Relaxed structures: MgZn4S4Se

Biaxial strain was applied to MgZn4S4Se in the (10-10) plane. Positive strain is tensile. Indices refer to the conventional cell of the ordered crystal (R3m). The atoms and the rest of the lattice relaxed, so that the only stress is the imposed one.

MgZn4S4Se (started in R3m), relaxed in PBEsol+D3 (SIESTA):
{"group": "Cm", "cell": {"a": 6.677, "b": 3.855, "c": 15.967, "beta": 98.01}, "sites": [["Mg", "2a", 0.0344, 0.5, 0.603], ["S", "2a", 0.1812, 0.5, 0.044], ["S", "2a", 0.2197, 0, 0.6588], ["S", "2a", 0.4504, 0.5, 0.8517], ["S", "2a", 0.4829, 0, 0.4486], ["Se", "2a", 0.0827, 0, 0.2477], ["Zn", "2a", 0.1339, 0, 0.4017], ["Zn", "2a", 0.2302, 0.5, 0.1901], ["Zn", "2a", 0.2685, 0, 0.8059], ["Zn", "2a", 0.4994, 0.5, 0.9984]]}

MgZn4S4Se (R3m), -0.75% biaxial strain in the (10-10) plane, relaxed in PBEsol (VASP):
{"group": "Cm", "cell": {"a": 6.739, "b": 3.835, "c": 15.882, "beta": 98.04}, "sites": [["Mg", "2a", 0.4683, 0, 0.3969], ["S", "2a", 0.0214, 0.5, 0.5521], ["S", "2a", 0.0481, 0, 0.1486], ["S", "2a", 0.2811, 0.5, 0.3416], ["S", "2a", 0.3148, 0, 0.9558], ["Se", "2a", 0.4175, 0.5, 0.7524], ["Zn", "2a", 0.2317, 0.5, 0.1944], ["Zn", "2a", 0.2673, 0, 0.8089], ["Zn", "2a", 0.3681, 0.5, 0.598], ["Zn", "2a", 0.4983, 0.5, 0.0014]]}

MgZn4S4Se (R3m), +0.75% biaxial strain in the (10-10) plane, relaxed in PBEsol (VASP):
{"group": "Cm", "cell": {"a": 6.651, "b": 3.893, "c": 16.12, "beta": 97.99}, "sites": [["Mg", "2a", 0.0367, 0.5, 0.6028], ["S", "2a", 0.1779, 0.5, 0.0448], ["S", "2a", 0.2202, 0, 0.6592], ["S", "2a", 0.4491, 0.5, 0.852], ["S", "2a", 0.4869, 0, 0.4483], ["Se", "2a", 0.0828, 0, 0.2478], ["Zn", "2a", 0.1361, 0, 0.4011], ["Zn", "2a", 0.2282, 0.5, 0.1906], ["Zn", "2a", 0.2683, 0, 0.8052], ["Zn", "2a", 0.4972, 0.5, 0.9981]]}

MgZn4S4Se (R3m), +1.5% biaxial strain in the (10-10) plane, relaxed in PBEsol (VASP):
{"group": "Cm", "cell": {"a": 6.609, "b": 3.922, "c": 16.239, "beta": 97.96}, "sites": [["Mg", "2a", 0.0393, 0.5, 0.6027], ["S", "2a", 0.1744, 0.5, 0.045], ["S", "2a", 0.221, 0, 0.6595], ["S", "2a", 0.4479, 0.5, 0.8523], ["S", "2a", 0.4903, 0, 0.4485], ["Se", "2a", 0.0831, 0, 0.2479], ["Zn", "2a", 0.1375, 0, 0.4008], ["Zn", "2a", 0.2261, 0.5, 0.1904], ["Zn", "2a", 0.2686, 0, 0.8051], ["Zn", "2a", 0.4951, 0.5, 0.9979]]}

MgZn4S4Se (R3m), +1.5% biaxial strain in the (10-10) plane, relaxed in PBEsol+D3 (SIESTA):
{"group": "Cm", "cell": {"a": 6.589, "b": 3.914, "c": 16.198, "beta": 97.99}, "sites": [["Mg", "2a", 0.0393, 0.5, 0.6027], ["S", "2a", 0.1731, 0.5, 0.0446], ["S", "2a", 0.2207, 0, 0.6595], ["S", "2a", 0.4477, 0.5, 0.8525], ["S", "2a", 0.4921, 0, 0.4489], ["Se", "2a", 0.0832, 0, 0.2479], ["Zn", "2a", 0.1385, 0, 0.4009], ["Zn", "2a", 0.2253, 0.5, 0.1894], ["Zn", "2a", 0.2689, 0, 0.8056], ["Zn", "2a", 0.4945, 0.5, 0.9981]]}

MgZn4S4Se (R3m), +1.5% biaxial strain in the (10-10) plane, other dimensions held, relaxed in PBEsol (VASP):
{"group": "Cm", "cell": {"a": 6.695, "b": 3.922, "c": 16.236, "beta": 97.88}, "sites": [["Mg", "2a", 0.4629, 0, 0.3969], ["S", "2a", 0.0135, 0.5, 0.5517], ["S", "2a", 0.051, 0, 0.148], ["S", "2a", 0.2797, 0.5, 0.3408], ["S", "2a", 0.322, 0, 0.9551], ["Se", "2a", 0.4173, 0.5, 0.7524], ["Zn", "2a", 0.0026, 0, 0.0019], ["Zn", "2a", 0.2317, 0.5, 0.1948], ["Zn", "2a", 0.2717, 0, 0.8093], ["Zn", "2a", 0.3642, 0.5, 0.599]]}
